Relaxed structures: PbMgSeTe

In PbMgSeTe, every Mg atom was replaced by Zn, Sn or Hg. Each began in the structure of PbMgSeTe, and the atoms and the lattice relaxed within its symmetry.

PbMgSeTe (P2/m), relaxed in SOGGA (VASP):
{"group": "P2/m", "cell": {"a": 7.298, "b": 4.219, "c": 7.367, "beta": 109.21}, "sites": [["Mg", "1b", 0, 0.5, 0], ["Mg", "1d", 0.5, 0, 0], ["Pb", "1c", 0, 0, 0.5], ["Pb", "1h", 0.5, 0.5, 0.5], ["Se", "2m", 0.2398, 0, 0.2226], ["Te", "2n", 0.2591, 0.5, 0.7821]]}

PbMgSeTe (P2/m), relaxed in vdW-DF2 (SIESTA):
{"group": "P2/m", "cell": {"a": 7.66, "b": 4.432, "c": 7.786, "beta": 108.97}, "sites": [["Mg", "1b", 0, 0.5, 0], ["Mg", "1d", 0.5, 0, 0], ["Pb", "1c", 0, 0, 0.5], ["Pb", "1h", 0.5, 0.5, 0.5], ["Se", "2m", 0.239, 0, 0.2203], ["Te", "2n", 0.2598, 0.5, 0.7874]]}

PbZnSeTe (P2/m), unstable to distortion according to a learned potential, relaxed in SOGGA (VASP):
{"group": "P2/m", "cell": {"a": 7.1, "b": 4.111, "c": 7.24, "beta": 108.76}, "sites": [["Pb", "1c", 0, 0, 0.5], ["Pb", "1h", 0.5, 0.5, 0.5], ["Se", "2m", 0.2376, 0, 0.2181], ["Te", "2n", 0.2614, 0.5, 0.7982], ["Zn", "1b", 0, 0.5, 0], ["Zn", "1d", 0.5, 0, 0]]}

PbZnSeTe (P2/m), unstable to distortion according to a learned potential, relaxed in vdW-DF2 (SIESTA):
{"group": "P2/m", "cell": {"a": 7.541, "b": 4.461, "c": 7.668, "beta": 107.58}, "sites": [["Pb", "1c", 0, 0, 0.5], ["Pb", "1h", 0.5, 0.5, 0.5], ["Se", "2m", 0.2513, 0, 0.231], ["Te", "2n", 0.2538, 0.5, 0.7977], ["Zn", "1b", 0, 0.5, 0], ["Zn", "1d", 0.5, 0, 0]]}

PbSnSeTe (P2/m), unstable to distortion according to a learned potential, relaxed in r2SCAN (VASP):
{"group": "P2/m", "cell": {"a": 7.706, "b": 4.446, "c": 7.715, "beta": 109.46}, "sites": [["Pb", "1c", 0, 0, 0.5], ["Pb", "1h", 0.5, 0.5, 0.5], ["Se", "2m", 0.2476, 0, 0.242], ["Sn", "1b", 0, 0.5, 0], ["Sn", "1d", 0.5, 0, 0], ["Te", "2n", 0.2528, 0.5, 0.7578]]}

PbSnSeTe (P2/m), unstable to distortion according to a learned potential, relaxed in PBEsol (VASP):
{"group": "P2/m", "cell": {"a": 7.606, "b": 4.388, "c": 7.618, "beta": 109.43}, "sites": [["Pb", "1c", 0, 0, 0.5], ["Pb", "1h", 0.5, 0.5, 0.5], ["Se", "2m", 0.2475, 0, 0.2415], ["Sn", "1b", 0, 0.5, 0], ["Sn", "1d", 0.5, 0, 0], ["Te", "2n", 0.2528, 0.5, 0.7579]]}

PbSnSeTe (P2/m), unstable to distortion according to a learned potential, relaxed in SOGGA (VASP):
{"group": "P2/m", "cell": {"a": 7.562, "b": 4.362, "c": 7.574, "beta": 109.43}, "sites": [["Pb", "1c", 0, 0, 0.5], ["Pb", "1h", 0.5, 0.5, 0.5], ["Se", "2m", 0.2473, 0, 0.2409], ["Sn", "1b", 0, 0.5, 0], ["Sn", "1d", 0.5, 0, 0], ["Te", "2n", 0.2529, 0.5, 0.7583]]}

PbSnSeTe (P2/m), unstable to distortion according to a learned potential, relaxed in vdW-DF2 (SIESTA):
{"group": "P2/m", "cell": {"a": 8.086, "b": 4.667, "c": 8.086, "beta": 109.47}, "sites": [["Pb", "1c", 0, 0, 0.5], ["Pb", "1h", 0.5, 0.5, 0.5], ["Se", "2m", 0.2488, 0, 0.2458], ["Sn", "1b", 0, 0.5, 0], ["Sn", "1d", 0.5, 0, 0], ["Te", "2n", 0.2518, 0.5, 0.7555]]}

PbHgSeTe (P2/m), unstable to distortion according to a learned potential, relaxed in SOGGA (VASP):
{"group": "P2/m", "cell": {"a": 7.289, "b": 4.292, "c": 7.429, "beta": 109.29}, "sites": [["Hg", "1b", 0, 0.5, 0], ["Hg", "1c", 0, 0, 0.5], ["Pb", "1d", 0.5, 0, 0], ["Pb", "1h", 0.5, 0.5, 0.5], ["Se", "2m", 0.2471, 0, 0.2471], ["Te", "2n", 0.2213, 0.5, 0.7463]]}

PbHgSeTe (P2/m), unstable to distortion according to a learned potential, relaxed in vdW-DF2 (SIESTA):
{"group": "P2/m", "cell": {"a": 7.823, "b": 4.596, "c": 7.877, "beta": 108.35}, "sites": [["Hg", "1b", 0, 0.5, 0], ["Hg", "1c", 0, 0, 0.5], ["Pb", "1d", 0.5, 0, 0], ["Pb", "1h", 0.5, 0.5, 0.5], ["Se", "2m", 0.2531, 0, 0.2538], ["Te", "2n", 0.2192, 0.5, 0.7499]]}
